Tetragonal Al4SnSiS2 from first principles

Al4SnSiS2 was built from Al2SiSe (I-42d) by replacing 50% of the Si by Sn in an ordered pattern, then replacing Se by S.

How was it computed?
HSE06: hybrid DFT (VASP), gave the structure
r2SCAN: meta-GGA DFT (VASP), relaxed for itself
PET-OMat-S: machine-learned potential, relaxed for itself

Computing times, on virtual CPUs of a shared Intel Xeon server
Method | k-points | One run
HSE06 (VASP) | 3×3×3 | 7.7 min on 1 CPU
r2SCAN (VASP) | 6×6×6 | 3.2 min on 1 CPU
mBJ (VASP) | 6×6×6 | 2.1 min on 1 CPU
mBEEF (VASP) | 6×6×6 | 3.2 min on 1 CPU
DD-r2SCANH (VASP) | 3×3×3 | 2.7 min on 2 CPUs
PET-OMat-S | n/a | under 1 s on 1 CPU
One run is the wall time to compute the 8-atom cell from scratch, at fixed geometry with those k-points, plus any analysis of its bands, orbitals and charges, which differs between methods. One run of DD-r2SCANH (VASP) leaves out the run for its permittivity. Semilocal runs correct the energies, forces and stresses of HSE06 (VASP) for a coarse k-mesh, and a single run's time leaves them out.

The formation energy's elemental references include the S8 molecule. The HSE06 k-mesh is coarse, which can put its gap about 0.05 eV off.

What does the calculation predict?
Property | Method and value
Band gap (eV) | HSE06 gives 1.35, r2SCAN gives 1.03
Formation energy (eV/atom) | HSE06 gives −0.365, r2SCAN gives −0.384, PET-OMat-S gives −0.305
Volume per atom (Å³) | HSE06 gives 23.10, r2SCAN gives 23.10, PET-OMat-S gives 23.67
Bulk modulus (GPa) | PET-OMat-S gives 56

In HSE06 the gap is indirect. PBEsol in the program VASP disagrees on the band gap, giving 0.68 eV.

What is known of its stability?
At 0 K, PET-OMat-S finds no imaginary vibration in a supercell of 64 atoms.

Where are the atoms?
The crystal is tetragonal (I-4). Its primitive cell in JSON:
{"lattice_angstrom": [[-2.8344, 2.8344, 5.7518], [2.8344, -2.8344, 5.7518], [2.8344, 2.8344, -5.7518]], "species": ["Al", "Al", "Al", "Al", "Sn", "Si", "S", "S"], "fractional": [[0.6184, 0.6438, 0.502], [0.3562, 0.8582, 0.9746], [0.1418, 0.1163, 0.498], [0.8837, 0.3816, 0.0254], [0.75, 0.25, 0.5], [0.0, 0.0, 0.0], [0.25, 0.75, 0.5], [0.5, 0.5, 0.0]]}